Computed properties of Ba3SrLa2O6 (C2)

Ba3SrLa2O6 was built from Ba2LaO3 (C2/c) by replacing 25% of the Ba by Sr in an ordered pattern.

Method
The geometry is from r2SCAN (VASP, 520 eV cutoff) under symmetry constraints. Single-point runs followed with the hybrid HSE06 (VASP). Values from PBEsol (VASP) follow a separate relaxation.

Computing times, on virtual CPUs of a shared Intel Xeon server
Method | k-points | One run
r2SCAN (VASP) | 6×5×6 | not given
r2SCAN (GPAW) | 6×5×6 | 34 min on 8 CPUs
PBEsol (VASP) | 6×5×6 | not given
TM (VASP) | 6×5×6 | not given
HSE06 (VASP) | 6×6×6 | not given
One run is the wall time to compute the 12-atom cell from scratch, at fixed geometry with those k-points, plus any analysis of its bands, orbitals and charges, which differs between methods. HSE06 (VASP) takes its exact exchange from every second k-point along each axis.

HSE06 tends to make a metal's bands too wide and its moments too large, so a GGA is often nearer to measurement. The density of states is a broadened average over interpolated bands, and can be 20% or more from the value at the Fermi level itself. The k-mesh alone can make changes of about 3% in the density of states, so its trend here is hardly resolved.

Structure
The crystal is monoclinic (C2). Its primitive cell in extended XYZ format, in Å:
12
Lattice="1.1595 5.325 -3.5722 1.1572 -5.3197 -3.565 -4.8294 2.6625 -3.5419" pbc="T T T"
O -4.154 2.662 -5.355
O -3.031 2.669 -8.815
O -2.129 0.106 -6.645
O -2.149 5.224 -6.582
O -0.479 -2.663 -3.989
O -0.414 2.669 -4.19
Sr -1.883 2.665 -6.53
Ba -2.988 2.662 -2.944
Ba -0.658 5.325 -4.162
Ba -0.663 0.003 -4.16
La 0.576 2.662 -1.787
La -4.25 0.003 -5.324

Properties
Property | Method and value
Formation energy (eV/atom) | r2SCAN gives −2.935, PBEsol gives −2.783
Volume per atom (Å³) | r2SCAN gives 18.93, PBEsol gives 18.38
Density of states within 0.4 eV of E_F (states/eV per atom) | r2SCAN gives 0.27, HSE06 gives 0.22, PBEsol gives 0.26

It has no band gap in r2SCAN, and the states at the Fermi level are mainly La d and Ba d. It has none in HSE06 either.

Stability
At 0 K, the machine-learned potential MACE-MPA-0 finds it unstable, with imaginary vibration at the zone centre (down to 77i cm⁻¹). Its r2SCAN energy of mixing from Ba2LaO3 and Sr2LaO3 in the Immm structure is +6 meV/atom.